Relaxed structures: NiTi

Films of NiTi were cut with (001), (010) or (100) faces. Each has the bulk's composition, and bare surfaces. The in-plane lattice was held at the bulk's, and all atoms relaxed.

NiTi (Pnma), relaxed in r2SCAN:
{"group": "Pnma", "cell": {"a": 5.164, "b": 4.063, "c": 5.094}, "sites": [["Ni", "4c", 0.0606, 0.25, 0.64], ["Ti", "4c", 0.1595, 0.25, 0.1296]]}

The (001) surface of NiTi (Pnma), 10.1 Å film, relaxed in r2SCAN:
16
Lattice="5.1609 0 0 0 4.0636 0 0 0 21.8383" pbc="T T F"
Ti 4.313 3.048 6.66
Ni 2.769 1.016 6.774
Ni 0.295 1.016 7.605
Ti 1.747 3.048 7.801
Ti 3.391 1.016 9.013
Ni 4.795 3.048 9.07
Ti 0.821 1.016 10.242
Ni 2.267 3.048 10.229
Ni 2.894 1.016 11.609
Ti 4.34 3.048 11.596
Ni 0.366 1.016 12.769
Ti 1.769 3.048 12.825
Ti 3.414 1.016 14.037
Ni 4.865 3.048 14.234
Ni 2.391 3.048 15.064
Ti 0.847 1.016 15.178

The (010) surface of NiTi (Pnma), 8.1 Å film, relaxed in r2SCAN:
16
Lattice="5.0963 0 0 0 5.1609 0 0 0 19.0855" pbc="T T F"
Ni 3.196 0.392 6.551
Ti 0.585 0.812 6.575
Ni 4.448 2.972 6.551
Ti 1.963 3.393 6.575
Ti 3.223 1.755 8.484
Ni 0.747 2.268 8.533
Ti 4.421 4.336 8.484
Ni 1.801 4.848 8.533
Ni 3.295 0.313 10.552
Ti 0.675 0.825 10.602
Ni 4.349 2.893 10.552
Ti 1.873 3.406 10.602
Ti 3.133 1.768 12.51
Ni 0.648 2.188 12.534
Ti 4.511 4.348 12.51
Ni 1.9 4.769 12.534

The (100) surface of NiTi (Pnma), 10.2 Å film, relaxed in r2SCAN:
16
Lattice="4.0636 0 0 0 5.0963 0 0 0 22.244" pbc="T T F"
Ti 1.016 0.771 6.442
Ni 1.016 3.365 7.058
Ni 3.048 1.741 7.47
Ti 3.048 4.39 8.026
Ti 1.016 1.841 8.957
Ni 1.016 4.344 9.568
Ni 3.048 0.709 10.124
Ti 3.048 3.224 10.66
Ti 1.016 0.676 11.584
Ni 1.016 3.258 12.12
Ni 3.048 1.796 12.676
Ti 3.048 4.389 13.287
Ti 1.016 1.842 14.218
Ni 1.016 4.289 14.774
Ni 3.048 0.817 15.186
Ti 3.048 3.32 15.802
